Relaxed structures: Ge3Si3N8

One point defect at a time was put into Ge3Si3N8: Si vacancy (6-fold site); Ge-on-Si antisite (4-fold site); Li interstitial. The perfect cell has 28 atoms. Its lattice was held, and the atoms relaxed.

A neutral Si vacancy (6-fold site) in Ge3Si3N8 (R-3m), 28-atom cell, spin-polarized, relaxed in PBE (VASP):
{"group": "R-3m", "cell": {"a": 5.695, "c": 27.887}, "sites": [["Ge", "18h", 0.0034, 0.5017, 0.7475], ["N", "6c", 0, 0, 0.1219], ["N", "6c", 0, 0, 0.3767], ["N", "18h", 0.0051, 0.5026, 0.377], ["N", "18h", 0.0168, 0.5084, 0.1263], ["Si", "3b", 0, 0, 0.5], ["Si", "6c", 0, 0, 0.1866], ["Si", "6c", 0, 0, 0.3129]]}

A neutral Ge-on-Si antisite (4-fold site) in Ge3Si3N8 (R-3m), 28-atom cell, relaxed in PBE (VASP):
28
Lattice="2.8473 4.9317 0 2.8473 -4.9317 0 0 -3.2878 -9.2957" pbc="T T T"
Si 2.847 -4.932 -8.736
N 2.847 -6.654 -8.167
N 1.356 -4.071 -8.167
N 4.339 -4.071 -8.167
N 2.847 -1.644 -7.989
Ge 1.42 -2.468 -6.956
Ge 4.274 -2.468 -6.956
Ge 2.847 0.004 -6.956
N 2.847 1.644 -5.867
N 2.847 -3.214 -5.769
N 1.488 -0.859 -5.769
N 4.207 -0.859 -5.769
Si 2.847 -4.932 -5.207
Si 2.847 -1.644 -4.65
Si 2.847 1.644 -4.084
N 1.489 -2.428 -3.518
N 4.206 -2.428 -3.518
N 2.847 -0.075 -3.518
N 2.847 -4.932 -3.443
Ge 2.847 -3.291 -2.339
Ge 1.421 -0.82 -2.339
Ge 4.274 -0.82 -2.339
N 2.847 -1.644 -1.226
N 1.303 0.752 -1.159
N 4.392 0.752 -1.159
N 2.847 3.427 -1.159
Ge 2.847 1.644 -0.566
Si 0 0 -0.003

A neutral Li interstitial in Ge3Si3N8 (R-3m), 28-atom cell, relaxed in PBE (VASP):
{"group": "C2/m", "cell": {"a": 9.863, "b": 5.695, "c": 9.86, "beta": 109.48}, "sites": [["Ge", "4i", 0.2457, 0, 0.75], ["Ge", "8j", 0.0081, 0.2482, 0.2547], ["Li", "2a", 0, 0, 0], ["N", "4i", 0.1019, 0.5, 0.8742], ["N", "4i", 0.1213, 0, 0.3804], ["N", "4i", 0.123, 0, 0.8733], ["N", "4i", 0.1275, 0.5, 0.3702], ["N", "8j", 0.1174, 0.239, 0.6219], ["N", "8j", 0.1277, 0.2547, 0.1198], ["Si", "2b", 0, 0.5, 0], ["Si", "2c", 0, 0, 0.5], ["Si", "4i", 0.1846, 0.5, 0.5601], ["Si", "4i", 0.2144, 0, 0.0646]]}
